Relaxed structures: CdHgBr4

Biaxial strain was applied to CdHgBr4 in the (001) plane. Positive strain is tensile. The atoms and the rest of the lattice relaxed, so that the only stress is the imposed one.

CdHgBr4 (P-4m2), -1% biaxial strain in the (001) plane, relaxed in PBE+D3(BJ) (VASP):
{"group": "P-4m2", "cell": {"a": 4.132, "c": 11.584}, "sites": [["Br", "2g", 0, 0.5, 0.3549], ["Br", "2g", 0, 0.5, 0.8596], ["Cd", "1b", 0.5, 0.5, 0], ["Hg", "1d", 0, 0, 0.5]]}

CdHgBr4 (P-4m2), +1% biaxial strain in the (001) plane, relaxed in PBE+D3(BJ) (VASP):
{"group": "P-4m2", "cell": {"a": 4.216, "c": 11.214}, "sites": [["Br", "2g", 0, 0.5, 0.3542], ["Br", "2g", 0, 0.5, 0.8589], ["Cd", "1b", 0.5, 0.5, 0], ["Hg", "1d", 0, 0, 0.5]]}

CdHgBr4 (P-4m2), +2% biaxial strain in the (001) plane, relaxed in PBE+D3(BJ) (VASP):
{"group": "P-4m2", "cell": {"a": 4.257, "c": 11.015}, "sites": [["Br", "2g", 0, 0.5, 0.3537], ["Br", "2g", 0, 0.5, 0.8585], ["Cd", "1b", 0.5, 0.5, 0], ["Hg", "1d", 0, 0, 0.5]]}

CdHgBr4 (P-4m2), +2% biaxial strain in the (001) plane, other dimensions held, relaxed in PBE+D3(BJ) (VASP):
{"group": "P-4m2", "cell": {"a": 4.257, "c": 11.401}, "sites": [["Br", "2g", 0, 0.5, 0.3577], ["Br", "2g", 0, 0.5, 0.8623], ["Cd", "1b", 0.5, 0.5, 0], ["Hg", "1d", 0, 0, 0.5]]}
